Relaxed structures: Mg2HfZrN4

In Mg2HfZrN4, one Mg atom in 8 (site 1 of 2) was replaced by Li or Ga. All runs used one cell of 32 atoms, in which the atoms and the lattice relaxed.

Mg2HfZrN4 (P2/m), relaxed in r2SCAN+D3(BJ)-ATM+SOC:
{"group": "P2/m", "cell": {"a": 5.428, "b": 3.189, "c": 5.524, "beta": 109.83}, "sites": [["Hf", "1e", 0.5, 0.5, 0], ["Mg", "1a", 0, 0, 0], ["Mg", "1f", 0, 0.5, 0.5], ["N", "2m", 0.262, 0, 0.756], ["N", "2n", 0.2617, 0.5, 0.2518], ["Zr", "1g", 0.5, 0, 0.5]]}

Li substituting for Mg (site 1 of 2) in Mg2HfZrN4 (P2/m), 1 in 8, relaxed in r2SCAN:
{"group": "C2/m", "cell": {"a": 12.618, "b": 6.398, "c": 8.99, "beta": 91.19}, "sites": [["Hf", "8j", 0.1233, 0.2481, 0.2467], ["Li", "2a", 0, 0, 0], ["Mg", "2b", 0, 0.5, 0], ["Mg", "4i", 0.2499, 0.5, 0.4994], ["Mg", "8j", 0.125, 0.2497, 0.7518], ["N", "4i", 0.0038, 0.5, 0.2523], ["N", "4i", 0.005, 0, 0.2569], ["N", "4i", 0.244, 0, 0.2467], ["N", "4i", 0.2461, 0.5, 0.2479], ["N", "8j", 0.1215, 0.2511, 0.4951], ["N", "8j", 0.1305, 0.2557, 0.0056], ["Zr", "2c", 0, 0, 0.5], ["Zr", "2d", 0, 0.5, 0.5], ["Zr", "4i", 0.2464, 0, 0.9978]]}

Li substituting for Mg (site 1 of 2) in Mg2HfZrN4 (P2/m), 1 in 8, relaxed in PBEsol:
{"group": "C2/m", "cell": {"a": 12.573, "b": 6.373, "c": 8.954, "beta": 91.2}, "sites": [["Hf", "8j", 0.1233, 0.2481, 0.2468], ["Li", "2a", 0, 0, 0], ["Mg", "2b", 0, 0.5, 0], ["Mg", "4i", 0.2499, 0.5, 0.4995], ["Mg", "8j", 0.125, 0.2498, 0.7518], ["N", "4i", 0.0038, 0.5, 0.2525], ["N", "4i", 0.005, 0, 0.2567], ["N", "4i", 0.2441, 0, 0.2466], ["N", "4i", 0.246, 0.5, 0.2478], ["N", "8j", 0.1213, 0.2511, 0.4951], ["N", "8j", 0.1305, 0.2552, 0.0055], ["Zr", "2c", 0, 0, 0.5], ["Zr", "2d", 0, 0.5, 0.5], ["Zr", "4i", 0.2464, 0, 0.9978]]}

Li substituting for Mg (site 1 of 2) in Mg2HfZrN4 (P2/m), 1 in 8, relaxed in HSE06:
{"group": "C2/m", "cell": {"a": 12.591, "b": 6.393, "c": 8.973, "beta": 91.22}, "sites": [["Hf", "8j", 0.1234, 0.2482, 0.2467], ["Li", "2a", 0, 0, 0], ["Mg", "2b", 0, 0.5, 0], ["Mg", "4i", 0.2499, 0.5, 0.4994], ["Mg", "8j", 0.125, 0.2497, 0.7519], ["N", "4i", 0.0038, 0.5, 0.2528], ["N", "4i", 0.005, 0, 0.2574], ["N", "4i", 0.2439, 0, 0.2462], ["N", "4i", 0.246, 0.5, 0.2475], ["N", "8j", 0.1209, 0.2511, 0.4951], ["N", "8j", 0.131, 0.2555, 0.0056], ["Zr", "2c", 0, 0, 0.5], ["Zr", "2d", 0, 0.5, 0.5], ["Zr", "4i", 0.2465, 0, 0.9978]]}

Ga substituting for Mg (site 1 of 2) in Mg2HfZrN4 (P2/m), 1 in 8, relaxed in r2SCAN:
{"group": "C2/m", "cell": {"a": 12.6, "b": 6.37, "c": 8.952, "beta": 90.99}, "sites": [["Ga", "2a", 0, 0, 0], ["Hf", "8j", 0.1258, 0.2515, 0.2517], ["Mg", "2b", 0, 0.5, 0], ["Mg", "4i", 0.2499, 0, 0.4995], ["Mg", "8j", 0.1247, 0.2497, 0.7497], ["N", "4i", 0.0029, 0, 0.2469], ["N", "4i", 0.0044, 0.5, 0.2519], ["N", "4i", 0.2455, 0.5, 0.2465], ["N", "4i", 0.2468, 0, 0.247], ["N", "8j", 0.1221, 0.2488, 0.4954], ["N", "8j", 0.1249, 0.2441, 0.0029], ["Zr", "2c", 0, 0, 0.5], ["Zr", "2d", 0, 0.5, 0.5], ["Zr", "4i", 0.2486, 0.5, 0.998]]}

Ga substituting for Mg (site 1 of 2) in Mg2HfZrN4 (P2/m), 1 in 8, relaxed in PBEsol:
{"group": "C2/m", "cell": {"a": 12.552, "b": 6.347, "c": 8.919, "beta": 90.99}, "sites": [["Ga", "2a", 0, 0, 0], ["Hf", "8j", 0.1258, 0.2514, 0.2518], ["Mg", "2b", 0, 0.5, 0], ["Mg", "4i", 0.2499, 0, 0.4996], ["Mg", "8j", 0.1247, 0.2497, 0.7496], ["N", "4i", 0.0029, 0, 0.2472], ["N", "4i", 0.0044, 0.5, 0.252], ["N", "4i", 0.2456, 0.5, 0.2463], ["N", "4i", 0.2468, 0, 0.247], ["N", "8j", 0.1219, 0.2488, 0.4954], ["N", "8j", 0.1253, 0.2444, 0.0029], ["Zr", "2c", 0, 0, 0.5], ["Zr", "2d", 0, 0.5, 0.5], ["Zr", "4i", 0.2484, 0.5, 0.9981]]}

Ga substituting for Mg (site 1 of 2) in Mg2HfZrN4 (P2/m), 1 in 8, relaxed in r2SCAN+D3(BJ)-ATM+SOC:
{"group": "C2/m", "cell": {"a": 12.564, "b": 6.354, "c": 8.929, "beta": 91.02}, "sites": [["Ga", "2a", 0, 0, 0], ["Hf", "8j", 0.1258, 0.2515, 0.2518], ["Mg", "2b", 0, 0.5, 0], ["Mg", "4i", 0.2499, 0, 0.4996], ["Mg", "8j", 0.1247, 0.2497, 0.7496], ["N", "4i", 0.0028, 0, 0.2468], ["N", "4i", 0.0043, 0.5, 0.2517], ["N", "4i", 0.2457, 0.5, 0.2466], ["N", "4i", 0.2469, 0, 0.2472], ["N", "8j", 0.1224, 0.2488, 0.4956], ["N", "8j", 0.1247, 0.2441, 0.0027], ["Zr", "2c", 0, 0, 0.5], ["Zr", "2d", 0, 0.5, 0.5], ["Zr", "4i", 0.2486, 0.5, 0.9981]]}

Ga substituting for Mg (site 1 of 2) in Mg2HfZrN4 (P2/m), 1 in 8, relaxed in HSE06:
{"group": "C2/m", "cell": {"a": 12.568, "b": 6.359, "c": 8.942, "beta": 91.02}, "sites": [["Ga", "2a", 0, 0, 0], ["Hf", "8j", 0.1257, 0.2514, 0.2516], ["Mg", "2b", 0, 0.5, 0], ["Mg", "4i", 0.2499, 0, 0.4996], ["Mg", "8j", 0.1248, 0.2498, 0.7496], ["N", "4i", 0.0029, 0, 0.2473], ["N", "4i", 0.0044, 0.5, 0.2525], ["N", "4i", 0.2454, 0.5, 0.2457], ["N", "4i", 0.2467, 0, 0.2464], ["N", "8j", 0.1216, 0.2487, 0.4954], ["N", "8j", 0.1252, 0.2438, 0.0028], ["Zr", "2c", 0, 0, 0.5], ["Zr", "2d", 0, 0.5, 0.5], ["Zr", "4i", 0.2487, 0.5, 0.9981]]}
